Relaxed structures: MoN

Films of MoN with (110) faces were cut to different thicknesses. Each has the bulk's composition, and bare surfaces. The in-plane lattice was held at the bulk's, and all atoms relaxed.

MoN (I4/mmm), relaxed in PBE (Quantum ESPRESSO):
{"group": "I4/mmm", "cell": {"a": 2.848, "c": 11.942}, "sites": [["Mo", "4e", 0, 0, 0.3995], ["N", "4e", 0, 0, 0.1434]]}

The (110) surface of MoN (I4/mmm), 4.0 Å film, relaxed in PBE (Quantum ESPRESSO):
8
Lattice="6.3007 0.0912 0 -1.3423 3.7974 0 0 0 15.0083" pbc="T T F"
N 0.756 2.403 6.451
N 3.531 3.384 6.451
Mo 1.653 0.584 6.604
Mo 3.976 1.406 6.604
Mo 0.982 2.483 8.404
Mo 3.305 3.304 8.404
N 1.427 0.504 8.558
N 4.203 1.486 8.558

The (110) surface of MoN (I4/mmm), 6.0 Å film, relaxed in PBE (Quantum ESPRESSO):
12
Lattice="6.3007 0.0912 0 -1.3423 3.7974 0 0 0 17.0166" pbc="T T F"
N 0.734 2.396 6.416
N 3.553 3.392 6.416
Mo 1.703 0.602 6.585
Mo 3.926 1.388 6.585
N 1.239 0.438 8.508
N 4.39 1.552 8.508
Mo 1.006 2.491 8.508
Mo 3.282 3.296 8.508
Mo 1.703 0.602 10.432
Mo 3.926 1.388 10.432
N 0.734 2.396 10.601
N 3.553 3.392 10.601

The (110) surface of MoN (I4/mmm), 8.0 Å film, relaxed in PBE (Quantum ESPRESSO):
16
Lattice="6.3007 0.0912 0 -1.3423 3.7974 0 0 0 19.0249" pbc="T T F"
N 0.743 2.399 6.394
N 3.544 3.389 6.394
Mo 1.664 0.588 6.572
Mo 3.965 1.402 6.572
Mo 1.016 2.495 8.447
Mo 3.271 3.292 8.447
N 1.222 0.432 8.484
N 4.407 1.558 8.484
N 0.551 2.331 10.54
N 3.736 3.457 10.54
Mo 1.687 0.596 10.578
Mo 3.943 1.394 10.578
Mo 0.993 2.487 12.453
Mo 3.294 3.3 12.453
N 1.414 0.5 12.631
N 4.215 1.49 12.631
